Relaxed structures: Ca4N2Se

In Ca4N2Se, one Se atom in 4 was replaced by P, Cl or Br. All runs used one cell of 28 atoms, in which the atoms and the lattice relaxed.

Ca4N2Se (Cmcm), relaxed in SG4 (VASP):
{"group": "Cmcm", "cell": {"a": 3.7, "b": 12.112, "c": 12.089}, "sites": [["Ca", "4a", 0, 0, 0], ["Ca", "4c", 0, 0.4361, 0.75], ["Ca", "8f", 0, 0.2627, 0.1012], ["N", "8f", 0, 0.3632, 0.5679], ["Se", "4c", 0, 0.1121, 0.75]]}

P substituting for Se in Ca4N2Se (Cmcm), 1 in 4, relaxed in r2SCAN (VASP):
28
Lattice="-1.8447 6.1392 0 7.3796 0.0003 0 -3.6898 -0.0002 -12.1977" pbc="T T T"
Ca -3.679 0.021 -12.145
N -3.685 4.487 -11.408
N -0.004 4.452 -11.358
Ca -1.873 2.895 -10.942
Ca 1.874 2.885 -10.947
Se -0.007 1.366 -9.148
P 3.695 1.383 -9.148
Ca -3.724 5.352 -9.148
Ca 0.034 5.384 -9.148
Ca -1.873 2.895 -7.355
Ca 1.874 2.885 -7.349
N -0.004 4.452 -6.938
N 3.695 4.487 -6.889
Ca 3.7 0.021 -6.151
Ca -1.856 6.136 -6.096
N -1.84 1.676 -5.256
N 1.841 1.673 -5.258
Ca 0.001 3.236 -4.881
Ca 3.689 3.236 -4.855
Se -1.845 4.763 -3.056
Ca 1.845 0.772 -3.05
Ca 5.534 0.772 -3.049
Se 1.845 4.763 -3.043
Ca -0.001 3.236 -1.244
Ca 3.691 3.236 -1.218
N 1.85 1.676 -0.843
N 5.53 1.673 -0.841
Ca 1.834 6.136 -0.002

P substituting for Se in Ca4N2Se (Cmcm), 1 in 4, relaxed in PBEsol (VASP):
28
Lattice="-1.8239 6.0725 0 7.2967 0.0004 0 -3.6484 -0.0002 -12.1243" pbc="T T T"
Ca -3.639 0.018 -12.074
N -3.643 4.437 -11.342
N -0.002 4.405 -11.293
Ca -1.851 2.868 -10.878
Ca 1.851 2.857 -10.885
Se -0.008 1.357 -9.093
P 3.655 1.373 -9.093
Ca -3.682 5.28 -9.093
Ca 0.033 5.315 -9.093
Ca -1.851 2.868 -7.308
Ca 1.851 2.857 -7.302
N -0.002 4.405 -6.893
N 3.653 4.437 -6.845
Ca 3.657 0.019 -6.112
Ca -1.835 6.069 -6.06
N -1.819 1.658 -5.228
N 1.82 1.654 -5.228
Ca 0.001 3.201 -4.849
Ca 3.648 3.2 -4.823
Ca 1.824 0.771 -3.031
Ca 5.472 0.772 -3.031
Se -1.824 4.707 -3.037
Se 1.824 4.707 -3.025
Ca -0.001 3.2 -1.239
Ca 3.649 3.201 -1.213
N 1.829 1.658 -0.834
N 5.468 1.655 -0.834
Ca 1.814 6.069 -0.002

P substituting for Se in Ca4N2Se (Cmcm), 1 in 4, relaxed in SG4 (VASP):
28
Lattice="-1.8245 6.0752 0 7.2994 0.0004 0 -3.6497 -0.0002 -12.1345" pbc="T T T"
Ca 3.658 0.019 -12.085
N -3.645 4.44 -11.353
N -0.002 4.407 -11.303
Ca -1.851 2.868 -10.886
Ca 1.852 2.857 -10.891
Se -0.008 1.361 -9.101
P 3.656 1.376 -9.101
Ca -3.683 5.282 -9.101
Ca 0.033 5.317 -9.101
Ca -1.851 2.868 -7.316
Ca 1.852 2.857 -7.311
N -0.002 4.407 -6.899
N 3.655 4.44 -6.849
Ca 3.658 0.019 -6.117
Ca -1.837 6.073 -6.064
N -1.819 1.658 -5.233
N 1.821 1.654 -5.234
Ca 0.002 3.203 -4.852
Ca 3.649 3.202 -4.827
Ca 1.825 0.773 -3.034
Ca 5.474 0.773 -3.034
Se -1.825 4.706 -3.04
Se 1.825 4.706 -3.027
Ca -0.001 3.202 -1.241
Ca 3.651 3.204 -1.215
N 1.831 1.658 -0.834
N 5.471 1.655 -0.833
Ca 1.813 6.073 -0.003

Cl substituting for Se in Ca4N2Se (Cmcm), 1 in 4, spin-polarized, relaxed in r2SCAN (VASP):
28
Lattice="-1.8583 6.1057 0 7.4308 -0.0007 0 -3.7154 0.0004 -12.2497" pbc="T T T"
Ca -1.852 6.095 -12.231
N -0.024 4.46 -11.484
N -3.668 4.421 -11.425
Ca -1.832 2.919 -11.049
Ca 1.84 2.98 -10.992
Se -0.01 1.357 -9.187
Cl 3.714 1.383 -9.187
Ca 0.046 5.238 -9.187
Ca -3.785 5.275 -9.187
Ca 1.84 2.98 -7.382
Ca -1.832 2.919 -7.325
N 3.763 4.421 -6.95
N -0.024 4.46 -6.891
Ca -1.852 6.095 -6.144
Ca 1.826 6.099 -6.027
N -1.871 1.654 -5.289
N 1.877 1.668 -5.295
Ca 0.002 3.192 -4.869
Ca 3.718 3.208 -4.893
Ca 1.855 0.782 -3.064
Ca 5.571 0.781 -3.061
Se 1.857 4.738 -3.078
Se -1.859 4.739 -3.047
Ca 3.717 3.191 -1.255
Ca 0.003 3.209 -1.232
N 1.844 1.654 -0.836
N 5.592 1.668 -0.83
Ca 5.541 6.099 -0.098

Cl substituting for Se in Ca4N2Se (Cmcm), 1 in 4, spin-polarized, relaxed in PBEsol (VASP):
28
Lattice="-1.8343 6.041 0 7.3415 0.0014 0 -3.6708 -0.0007 -12.164" pbc="T T T"
N 0.006 4.41 -11.38
N -3.673 4.375 -11.318
Ca -1.816 2.904 -10.942
Ca 1.819 2.908 -10.94
Cl 3.662 1.326 -9.123
Se 0.01 1.38 -9.123
Ca -3.674 5.244 -9.123
Ca -0.004 5.186 -9.123
Ca -1.816 2.904 -7.304
Ca 1.819 2.908 -7.306
N 0.006 4.41 -6.866
N 3.669 4.376 -6.928
Ca 0.012 0.01 -6.082
Ca 1.822 6.022 -5.996
N -1.843 1.636 -5.291
N 1.845 1.641 -5.285
Ca 3.674 3.164 -4.857
Ca -0.002 3.16 -4.834
Ca 1.836 0.812 -3.039
Ca 5.506 0.812 -3.043
Se -1.835 4.68 -3.036
Se 1.836 4.68 -3.046
Ca 0.003 3.164 -1.225
Ca 3.669 3.161 -1.248
N 1.827 1.637 -0.791
N 5.516 1.642 -0.797
Ca -1.849 6.021 -0.086
Ca 3.683 0.011 0

Br substituting for Se in Ca4N2Se (Cmcm), 1 in 4, spin-polarized, relaxed in r2SCAN (VASP):
28
Lattice="-1.8622 6.1242 0 7.4581 0.0028 0 -3.729 -0.0014 -12.2808" pbc="T T T"
N -3.785 4.437 -11.47
N 0.03 4.482 -11.533
Ca 1.827 2.948 -11.103
Ca -1.834 2.987 -11.054
Br 3.724 1.306 -9.211
Se 0.034 1.426 -9.211
Ca -3.609 5.244 -9.211
Ca -0.091 5.186 -9.211
Ca -1.834 2.987 -7.367
Ca 1.827 2.948 -7.318
N 3.673 4.439 -6.952
N 0.03 4.482 -6.888
Ca 0.024 0.033 -6.116
Ca 1.873 6.086 -6.07
N -1.865 1.675 -5.299
N 1.856 1.674 -5.285
Ca -0.008 3.221 -4.861
Ca 3.731 3.207 -4.9
Ca 1.866 0.783 -3.065
Ca 5.595 0.784 -3.076
Se -1.864 4.761 -3.074
Se 1.865 4.763 -3.066
Ca 3.721 3.223 -1.28
Ca 0.002 3.205 -1.241
N 5.585 1.676 -0.856
N 1.864 1.677 -0.842
Ca -1.857 6.084 -0.07
Ca 3.753 0.034 -0.025

Br substituting for Se in Ca4N2Se (Cmcm), 1 in 4, spin-polarized, relaxed in PBEsol (VASP):
28
Lattice="-1.8421 6.0562 0 7.368 -0.0001 0 -3.684 0 -12.1988" pbc="T T T"
N -3.691 4.386 -11.377
N 0.004 4.425 -11.436
Ca -1.81 2.918 -11.003
Ca 1.809 2.928 -11.001
Br 3.679 1.347 -9.149
Se 0.012 1.388 -9.149
Ca -0.044 5.147 -9.149
Ca -3.642 5.194 -9.149
Ca -1.81 2.918 -7.296
Ca 1.809 2.928 -7.298
N 0.004 4.425 -6.863
N 3.677 4.386 -6.921
Ca 0.014 0.014 -6.091
Ca 1.833 6.037 -6.016
N -1.848 1.648 -5.282
N 1.845 1.653 -5.28
Ca 3.686 3.173 -4.863
Ca -0.003 3.173 -4.83
Ca 5.527 0.8 -3.05
Se 1.842 4.698 -3.054
Ca 1.843 0.8 -3.049
Se -1.842 4.698 -3.045
Ca 3.681 3.173 -1.269
Ca 0.002 3.173 -1.236
N 1.836 1.648 -0.818
N 5.529 1.653 -0.819
Ca -1.851 6.037 -0.084
Ca 3.698 0.014 -0.009
